Au3AsSe3 (R3c)

This crystal was modelled from Ag3AsSe3 (R3c) by replacing Ag by Au.

The geometry is from r2SCAN (VASP, 500 eV cutoff) under symmetry constraints. Values from PBEsol (GPAW), the machine-learned potential SevenNet-l3i5+D3(BJ) and SCAN (VASP) follow a separate relaxation.

Computing times, on virtual CPUs of a shared server
Method | k-points | One run
r2SCAN (VASP) | 4×4×4 | not given
r2SCAN (GPAW) | 4×4×4 | 8.7 min on 6 CPUs
PBEsol (GPAW) | 4×4×4 | 2.5 min on 2 CPUs
SCAN (VASP) | 4×4×4 | not given
SevenNet-l3i5+D3(BJ) | n/a | under 1 s on 1 CPU
One run is the wall time to compute the 14-atom cell from scratch, at fixed geometry with those k-points, plus any analysis of its bands, orbitals and charges, which differs between methods.

The crystal is trigonal, R3c (No. 161, hexagonal axes), with a = 11.304 Å, c = 9.217 Å. Its sites are As 6a (0, 0, 0.014); Se 18b (0.2146, 0.1105, 0.373); Au 18b (0.3808, 0.1168, 0.050). As has 3 Se at 2.47 Å.

Property | r2SCAN | PBEsol | SevenNet-l3i5+D3(BJ) | SCAN
Band gap (eV) | 1.34 | 0.41 | n/a | 1.27
Formation energy (eV/atom) | −0.087 | −0.003 | −0.014 | −0.088
Volume per atom (Å³) | 24.28 | 22.21 | 22.67 | 23.78
Bulk modulus (GPa) | n/a | n/a | 38 | n/a
Harmonic-mean electron mass (m_e) | 0.279 | 0.208 | n/a | 0.258
Harmonic-mean hole mass (m_e) | 1.09 | 0.48 | n/a | 1.05

In r2SCAN the gap is indirect; the valence edge is mainly Se p and Au s.

At 0 K, SevenNet-l3i5+D3(BJ) finds no imaginary vibration at the zone centre.